Crystal record: AgSb2Te4 (R-3m)

The starting structure is a calculated one from the Alexandria database (agm005885288).

The geometry is from r2SCAN+D3(BJ) (our DFT code, 500 eV cutoff) under symmetry constraints. Single-point runs followed with all-electron LDA (VWN) (FLEUR). Values from rVV10 (our DFT code) follow a separate relaxation.

Computing times, on virtual CPUs of a shared AMD EPYC server
Method | k-points | One run
r2SCAN+D3(BJ) (our DFT code) | 10×10×10 | 2.5 min on 1 CPU
r2SCAN+D3(BJ) (VASP) | 10×10×10 | not given
rVV10 (our DFT code) | 10×10×10 | 1.8 min on 1 CPU
LDA (VWN) (FLEUR) | 10×10×10 | not given
TM (VASP) | 10×10×10 | not given
r2SCAN (our DFT code) | 10×10×10 | 84 s on 1 CPU
HSE06+D3(BJ) (our DFT code) | 10×10×10 | 87 s on 16 CPUs
One run is the wall time to compute the 7-atom cell from scratch, at fixed geometry with those k-points, plus any analysis of its bands, orbitals and charges, which differs between methods.

The density of states is a broadened average over interpolated bands, and can be 20% or more from the value at the Fermi level itself. The k-mesh alone can make changes of about 3% in the density of states, so its trend here is hardly resolved.

The crystal is trigonal (R-3m). Its primitive cell in JSON:
{"lattice_angstrom": [[-4.2175, 0.0, 0.0], [2.1088, -3.6525, 0.0], [2.1088, 1.2175, 13.5468]], "species": ["Ag", "Sb", "Sb", "Te", "Te", "Te", "Te"], "fractional": [[0.0, 0.0, 0.0], [0.8418, 0.4209, 0.2627], [0.1582, 0.5791, 0.7373], [0.2606, 0.1303, 0.3909], [0.7394, 0.8697, 0.6091], [0.5859, 0.293, 0.8789], [0.4141, 0.707, 0.1211]]}

At 0 K, rVV10 finds no imaginary vibration at the zone centre.

Property | r2SCAN+D3(BJ) | rVV10 | LDA (VWN)
Formation energy (eV/atom) | −0.109 | −0.079 | n/a
Volume per atom (Å³) | 29.81 | 31.26 | n/a
Bulk modulus (GPa) | n/a | 43 | n/a
Density of states at E_F (states/eV per atom) | 0.41 | 0.61 | 0.48
Shear modulus (GPa) | n/a | 13 | n/a

It has no band gap in r2SCAN+D3(BJ), and the states at the Fermi level are mainly Te p. It has none in HSE06+D3(BJ) either.